Relaxed structures: CoNi5

In CoNi5, every Ni atom was replaced by Cu or Pd. Each began in the structure of CoNi5, and the atoms and the lattice relaxed within its symmetry.

CoCu5 (C2/m), held on the lattice of CoNi5, spin-polarized, relaxed in PBEsol (VASP):
{"group": "C2/m", "cell": {"a": 4.241, "b": 7.341, "c": 4.243, "beta": 109.56}, "sites": [["Co", "2d", 0, 0.5, 0.5], ["Cu", "2a", 0, 0, 0], ["Cu", "4g", 0, 0.3344, 0], ["Cu", "4h", 0, 0.1668, 0.5]]}
